Tetragonal PbMoSe4 from first principles

PbMoSe4 was built from SrMoO4 (I41/a) by replacing O by Se, then replacing Sr by Pb.

Structure relaxed by r2SCAN in our DFT code. Also run on that structure: G0W0@HSE06 (VASP). Relaxed separately: PBEsol (our DFT code) and the machine-learned potential PET-OMat-S.

Computing times, on virtual CPUs of a shared Intel Xeon server
Method | k-points | One run
r2SCAN (our DFT code) | 4×4×4 | 2 min on 1 CPU
r2SCAN (VASP) | 4×4×4 | not given
PBEsol (our DFT code) | 4×4×4 | 54 s on 1 CPU
mBJ (VASP) | 4×4×4 | not given
TASK (VASP) | 4×4×4 | not given
HSE06 (VASP) | 2×2×2 | not given
MN12-SX (VASP) | 2×2×2 | not given
G0W0@HSE06 (VASP) | 2×2×2 | not given
evGW@r2SCAN (VASP) | 2×2×2 | not given
PET-OMat-S | n/a | under 1 s on 1 CPU
One run is the wall time to compute the 12-atom cell from scratch, at fixed geometry with those k-points, plus any analysis of its bands, orbitals and charges, which differs between methods.

The G0W0@HSE06 gap is rough, as its basis and k-mesh aren't fully converged. Spin-orbit coupling is left out of the properties listed below, though the crystal holds Pb.

Tetragonal, I41/a (No. 88, origin choice 1), with a = 6.402 Å, c = 17.137 Å
Se 16f (0.233, 0.138, 0.1740)
Pb 4a (0, 0, 0)
Mo 4b (0, 0, 1/2)

Mo has 4 Se at 2.32 Å; Pb has 8 Se at 3.05 to 3.45 Å.

Property | Method and value
Band gap (eV) | r2SCAN gives 0.43, G0W0@HSE06 gives 0.88, PBEsol gives 0.05
Formation energy (eV/atom) | r2SCAN gives −0.346, PBEsol gives −0.200, PET-OMat-S gives −0.265
Volume per atom (Å³) | r2SCAN gives 29.26, PBEsol gives 27.48, PET-OMat-S gives 29.41
Bulk modulus (GPa) | PBEsol gives 38
Harmonic-mean electron mass (m_e) | r2SCAN gives 2.299
Harmonic-mean hole mass (m_e) | r2SCAN gives 0.62
Shear modulus (GPa) | PBEsol gives 8
Debye temperature from elasticity (K) | PBEsol gives 128

In r2SCAN the gap is indirect; the valence edge is mainly Se p. In VASP, r2SCAN gives a harmonic-mean electron mass of 2.521 m_e. evGW@r2SCAN tends to overestimate gaps. The self-consistent evGW@r2SCAN in the program VASP gives a band gap of 0.88 eV.

At 0 K, r2SCAN finds no imaginary vibration at the zone centre, though PET-OMat-S finds almost no stiffness against one strain.